Relaxed structures: ZrTiO4

Films of ZrTiO4 with (100) faces were cut to different thicknesses. Each has the bulk's composition, and bare surfaces. The in-plane lattice was held at the bulk's, and all atoms relaxed.

The (100) surface of ZrTiO4 (I-4m2), 3.9 Å film, relaxed in PBE (VASP):
12
Lattice="3.9192 0 0 0 10.2635 0 0 0 14.9596" pbc="T T F"
O 1.96 6.908 5.853
O 0 4.412 6.352
Zr 1.96 5.026 6.632
O 0 1.023 6.692
Ti 1.96 7.755 7.434
O 0 8.231 7.447
Ti 0 2.624 7.525
O 1.96 3.099 7.512
O 1.96 6.155 8.268
Zr 0 10.158 8.328
O 1.96 9.544 8.608
O 0 1.776 9.107

The (100) surface of ZrTiO4 (I-4m2), 5.9 Å film, relaxed in PBE (VASP):
18
Lattice="3.9192 0 0 0 10.2635 0 0 0 16.9192" pbc="T T F"
O 0 4.636 6.022
O 1.96 2.886 6.282
O 0 0.798 6.469
Ti 0 2.551 6.592
Zr 1.96 5.081 6.561
O 1.96 7.047 6.878
Zr 0 0.165 8.46
O 0 2.451 8.46
O 1.96 4.713 8.46
Ti 1.96 7.954 8.46
O 0 8.341 8.46
O 1.96 9.92 8.46
O 1.96 7.047 10.041
Ti 0 2.551 10.327
O 0 0.798 10.45
Zr 1.96 5.081 10.358
O 1.96 2.886 10.637
O 0 4.636 10.897

The (100) surface of ZrTiO4 (I-4m2), 7.8 Å film, relaxed in PBE (VASP):
24
Lattice="3.9192 0 0 0 10.2635 0 0 0 18.8788" pbc="T T F"
O 0 4.612 6.114
O 0 0.841 6.448
O 1.96 7.148 6.47
Zr 1.96 5.124 6.565
O 1.96 2.994 6.681
Ti 0 2.573 6.851
Ti 1.96 7.676 8.197
O 0 8.068 8.312
O 1.96 9.671 8.259
Zr 0 10.247 8.309
O 1.96 5.561 8.487
O 0 2.196 8.609
O 1.96 7.328 10.269
O 0 0.43 10.391
O 1.96 2.936 10.566
O 0 4.539 10.62
Zr 1.96 5.116 10.569
Ti 0 2.544 10.682
Ti 1.96 7.705 12.028
O 0 8.126 12.198
Zr 0 10.256 12.313
O 0 2.017 12.409
O 1.96 5.973 12.431
O 1.96 9.744 12.765
